Relaxed structures: Ta2WMo5N8

The amount of P in Ta2WMo5N8 was varied, by putting it in place of one N atom (site 3 of 8) in cells of 48 and 16 atoms. In each cell the atoms and the lattice relaxed.

P substituting for N (site 3 of 8) in Ta2WMo5N8 (P3m1), 4.17% P, relaxed in r2SCAN:
{"group": "P31m", "cell": {"a": 4.985, "c": 23.157}, "sites": [["Mo", "3c", 0, 0.3331, 0.7508], ["Mo", "3c", 0, 0.3333, 0.873], ["Mo", "3c", 0, 0.3334, 0.1232], ["Mo", "3c", 0, 0.3337, 0.6289], ["Mo", "3c", 0, 0.3544, 0.3734], ["N", "1a", 0, 0, 0.3123], ["N", "1a", 0, 0, 0.8144], ["N", "1a", 0, 0, 0.9328], ["N", "2b", "1/3", "2/3", 0.3122], ["N", "2b", "1/3", "2/3", 0.436], ["N", "2b", "1/3", "2/3", 0.8144], ["N", "2b", "1/3", "2/3", 0.9327], ["N", "3c", 0, 0.6667, 0.0635], ["N", "3c", 0, 0.6668, 0.6875], ["N", "3c", 0, 0.6675, 0.1828], ["N", "3c", 0, 0.6721, 0.569], ["P", "1a", 0, 0, 0.4381], ["Ta", "3c", 0, 0.3318, 0.2484], ["Ta", "3c", 0, 0.3336, 0.9981], ["W", "3c", 0, 0.3489, 0.5054]]}

P substituting for N (site 3 of 8) in Ta2WMo5N8 (P3m1), 4.17% P, relaxed in PBEsol:
{"group": "P31m", "cell": {"a": 4.963, "c": 22.99}, "sites": [["Mo", "3c", 0, 0.333, 0.7508], ["Mo", "3c", 0, 0.3333, 0.8729], ["Mo", "3c", 0, 0.3334, 0.1231], ["Mo", "3c", 0, 0.3337, 0.629], ["Mo", "3c", 0, 0.3556, 0.3732], ["N", "1a", 0, 0, 0.3121], ["N", "1a", 0, 0, 0.814], ["N", "1a", 0, 0, 0.9329], ["N", "2b", "1/3", "2/3", 0.312], ["N", "2b", "1/3", "2/3", 0.4371], ["N", "2b", "1/3", "2/3", 0.814], ["N", "2b", "1/3", "2/3", 0.9328], ["N", "3c", 0, 0.6668, 0.0632], ["N", "3c", 0, 0.6668, 0.688], ["N", "3c", 0, 0.6675, 0.1828], ["N", "3c", 0, 0.6723, 0.5691], ["P", "1a", 0, 0, 0.4377], ["Ta", "3c", 0, 0.3319, 0.2483], ["Ta", "3c", 0, 0.3336, 0.998], ["W", "3c", 0, 0.3487, 0.5055]]}

P substituting for N (site 3 of 8) in Ta2WMo5N8 (P3m1), 4.17% P, relaxed in HSE06:
{"group": "P31m", "cell": {"a": 4.953, "c": 23.025}, "sites": [["Mo", "3c", 0, 0.3333, 0.8727], ["Mo", "3c", 0, 0.3333, 0.1232], ["Mo", "3c", 0, 0.3334, 0.7506], ["Mo", "3c", 0, 0.3339, 0.629], ["Mo", "3c", 0, 0.3543, 0.3734], ["N", "1a", 0, 0, 0.3134], ["N", "1a", 0, 0, 0.8145], ["N", "1a", 0, 0, 0.9321], ["N", "2b", "1/3", "2/3", 0.3127], ["N", "2b", "1/3", "2/3", 0.4356], ["N", "2b", "1/3", "2/3", 0.8146], ["N", "2b", "1/3", "2/3", 0.9321], ["N", "3c", 0, 0.6666, 0.064], ["N", "3c", 0, 0.6669, 0.6873], ["N", "3c", 0, 0.6674, 0.1822], ["N", "3c", 0, 0.6721, 0.5694], ["P", "1a", 0, 0, 0.4381], ["Ta", "3c", 0, 0.3317, 0.2485], ["Ta", "3c", 0, 0.3337, 0.9979], ["W", "3c", 0, 0.3486, 0.5058]]}

P substituting for N (site 3 of 8) in Ta2WMo5N8 (P3m1), 12.5% P, relaxed in r2SCAN:
16
Lattice="2.8929 0 0 -1.4465 2.5053 0 0 0 23.5844" pbc="T T T"
N 0 1.67 1.438
Mo 0 0 2.818
N 0 1.67 4.199
Ta 0 0 5.703
N 1.446 0.835 7.142
Mo 0 0 8.578
P 1.446 0.835 10.311
W 0 0 12.149
N 0 1.67 13.591
Mo 0 0 14.984
N 0 1.67 16.336
Mo 0 0 17.8
N 1.446 0.835 19.273
Mo 0 0 20.624
N 1.446 0.835 22.007
Ta 0 0 23.514

P substituting for N (site 3 of 8) in Ta2WMo5N8 (P3m1), 12.5% P, relaxed in PBEsol:
16
Lattice="2.8772 0 0 -1.4386 2.4918 0 0 0 23.4629" pbc="T T T"
N 0 1.661 1.421
Mo 0 0 2.794
N 0 1.661 4.167
Ta 0 0 5.661
N 1.439 0.831 7.1
Mo 0 0 8.517
P 1.439 0.831 10.261
W 0 0 12.104
N 0 1.661 13.534
Mo 0 0 14.922
N 0 1.661 16.271
Mo 0 0 17.717
N 1.439 0.831 19.168
Mo 0 0 20.518
N 1.439 0.831 21.893
Ta 0 0 23.388

P substituting for N (site 3 of 8) in Ta2WMo5N8 (P3m1), 12.5% P, relaxed in HSE06:
16
Lattice="2.8729 0 0 -1.4364 2.488 0 0 0 23.4841" pbc="T T T"
N 0 1.659 1.438
Mo 0 0 2.801
N 0 1.659 4.164
Ta 0 0 5.677
N 1.436 0.829 7.124
Mo 0 0 8.532
P 1.436 0.829 10.258
W 0 0 12.119
N 0 1.659 13.544
Mo 0 0 14.931
N 0 1.659 16.269
Mo 0 0 17.723
N 1.436 0.829 19.2
Mo 0 0 20.53
N 1.436 0.829 21.898
Ta 0 0 23.407
